Crystal record: La2PtAuAl6 (Cm)

The starting structure is that of LaAuAl3 (I4mm), with half of the Au replaced by Pt in one ordered arrangement.

VASP relaxed the cell in PBEsol, with PBE PAW potentials (Al, La, Pt, Au), a 450 eV cutoff, Gaussian smearing of 0.1 eV. A copy was also relaxed with the machine-learned potential MACE-MPA-0.

Computing times, on virtual CPUs of a shared server
Method | k-points | One run
PBEsol (VASP) | 8×8×4 | 5.8 min on 2 CPUs
MACE-MPA-0 | n/a | under 1 s on 1 CPU
One run is the wall time to compute the 10-atom cell from scratch, at fixed geometry with those k-points, plus any analysis of its bands, orbitals and charges, which differs between methods.

The density of states is a broadened average over interpolated bands, and can be 20% or more from the value at the Fermi level itself.

The crystal is monoclinic (Cm). Its primitive cell in JSON:
{"lattice_angstrom": [[5.7975, -2.168, -0.021], [5.7975, 2.168, -0.021], [-3.2201, 0.0, 8.0641]], "species": ["Al", "Al", "Al", "Al", "Al", "Al", "La", "La", "Pt", "Au"], "fractional": [[0.3978, 0.3978, 0.1984], [0.7468, 0.7468, 0.1184], [0.2511, 0.2511, 0.3771], [0.4035, 0.4035, 0.7026], [0.7485, 0.7485, 0.6287], [0.2443, 0.2443, 0.871], [0.9903, 0.9903, 0.4965], [0.9899, 0.9899, 0.9939], [0.6308, 0.6308, 0.8146], [0.6289, 0.6289, 0.3148]]}

Method | Formation energy (eV/atom) | Volume per atom (Å³) | Bulk modulus (GPa) | Density of states at E_F (states/eV per atom)
PBEsol | −0.761 | 20.24 | n/a | 0.37
MACE-MPA-0 | −0.772 | 20.71 | 87 | n/a

It has no band gap in PBEsol. With 11×11×5 k-points in place of 8×8×4, PBEsol gives a density of states at E_F of 0.40 states/eV per atom.

At 0 K, MACE-MPA-0 finds no imaginary vibration in a supercell of 80 atoms.